Tetragonal MgZrRuRh from first principles

This crystal was modelled from MgZrRuRh (F-43m) by rearranging the Mg and Zr atoms into a pattern of space group P-42m.

r2SCAN: meta-GGA DFT (our DFT code), gave the structure
HSE06: hybrid DFT (our DFT code), at the r2SCAN geometry
PBEsol: plane-wave DFT (our DFT code), relaxed for itself

Computing times, on virtual CPUs of a shared AMD EPYC server
Method | k-points | One run
r2SCAN (our DFT code) | 5×5×5 | 1.9 min on 1 CPU
r2SCAN (VASP) | 5×5×5 | not given
PBEsol (our DFT code) | 5×5×5 | 50 s on 1 CPU
HSE06 (our DFT code) | 5×5×5 | 85 s on 8 CPUs
One run is the wall time to compute the 16-atom cell from scratch, at fixed geometry with those k-points, plus any analysis of its bands, orbitals and charges, which differs between methods.

HSE06 tends to make a metal's bands too wide and its moments too large, so a GGA is often nearer to measurement. The density of states is a broadened average over interpolated bands, and can be 20% or more from the value at the Fermi level itself.

The crystal is tetragonal (P-42m). Its primitive cell in fractional coordinates:
a, b, c = 6.389, 6.389, 6.301 Å; α, β, γ = 90°, 90°, 90°
Mg 0 0 0
Mg 0 0.5 0.5
Mg 0.5 0 0.5
Mg 0.5 0.5 0.5
Zr 0.5 0.5 0
Zr 0.5 0 0
Zr 0 0.5 0
Zr 0 0 0.5
Ru 0.2528 0.2528 0.2485
Ru 0.2528 0.7472 0.7515
Ru 0.7472 0.2528 0.7515
Ru 0.7472 0.7472 0.2485
Rh 0.7503 0.7503 0.7479
Rh 0.7503 0.2497 0.2521
Rh 0.2497 0.7503 0.2521
Rh 0.2497 0.2497 0.7479

At 0 K, PBEsol finds no imaginary vibration at the zone centre. In r2SCAN another ordering, of space group F-43m, lies 16 meV/atom lower.

Formation energy (eV/atom): r2SCAN gives −0.594, PBEsol gives −0.515
Volume per atom (Å³): r2SCAN gives 16.07, PBEsol gives 15.79
Bulk modulus (GPa): PBEsol gives 163
Density of states within 0.4 eV of E_F (states/eV per atom): r2SCAN gives 0.48, HSE06 gives 0.38, PBEsol gives 0.52
Shear modulus (GPa): PBEsol gives 74
Debye temperature from elasticity (K): PBEsol gives 394

It has no band gap in r2SCAN. It has none in HSE06 either.